TaSi2Mo (P4mm)

This crystal was derived from TaW2Mo (P4mm; itself made from W by substitution) by replacing W by Si.

The DFT code relaxed the cell in PBEsol, with the DFT code's soft PAW datasets, plane waves to 420 eV, Gaussian smearing of 0.1 eV. A copy was also relaxed with the machine-learned potential PET-OMat-S.

Computing times, on virtual CPUs of a shared Intel Xeon (Granite Rapids) server
Method | k-points | One run
PBEsol | 16×16×8 | 73 s on 1 CPU
r2SCAN | 16×16×8 | 2.1 min on 1 CPU
PET-OMat-S | n/a | under 1 s on 1 CPU
One run is the wall time to compute the 4-atom cell from scratch, at fixed geometry with those k-points, plus any analysis of its bands, orbitals and charges, which differs between methods.

The plasma energy is the unscreened one, from the bands' slopes on the Fermi surface, which was sampled on a fine grid of its own, and not on the k-mesh. It is not the plasmon's energy, which is shifted by transitions between bands. Among metals that have been measured, Drude fits to optical data mostly come within 10% of such values for simple and noble metals. They are up to about 40% lower for transition metals and their compounds, and lower still for strongly correlated ones. The mean over directions is a root mean square, and can be far from the value in any one direction: here the values in the basal plane and along c differ by a factor of up to 2.1. Spin-orbit coupling can matter with Ta: in tests on metals with 5d elements, it lowered the plasma energy by 5% typically and 17% at most. The resistivity is only the part that phonons cause in a perfect, ordered crystal, by the Boltzmann equation with harmonic phonons and no thermal expansion. In tests, half of 39 compounds measured 1.2 to 2 times PBEsol's, in part from their defects. A third measured more, carbides often several times as much, and a few somewhat less. Spin-orbit coupling is left out, and can matter with Ta: in tests with Ta, W, Re, Ir and Pt, leaving it out put the resistivity 4 to 36% low. The mean over directions is the inverse of the mean conductivity, and is near a polycrystal's value.

The crystal is tetragonal (P4mm). Its primitive cell in JSON:
{"lattice_angstrom": [[3.238, 0.0, 0.0], [0.0, 3.238, 0.0], [0.0, 0.0, 5.5228]], "species": ["Mo", "Ta", "Si", "Si"], "fractional": [[0.0, 0.0, 0.5249], [0.5, 0.5, 0.2375], [0.0, 0.0, 0.9931], [0.5, 0.5, 0.7445]]}

Method | Formation energy (eV/atom) | Volume per atom (Å³) | Resistivity from phonons at 300 K (mean over directions), in μΩ cm | Drude plasma energy (mean over directions), in eV
PBEsol | −0.460 | 14.48 | 28.2 | 3.89
PET-OMat-S | −0.375 | 14.87 | n/a | n/a

It has no band gap in PBEsol, and the states at the Fermi level are mainly Ta d and Mo d.

At 0 K, PBEsol finds no imaginary vibration in a supercell of 72 atoms.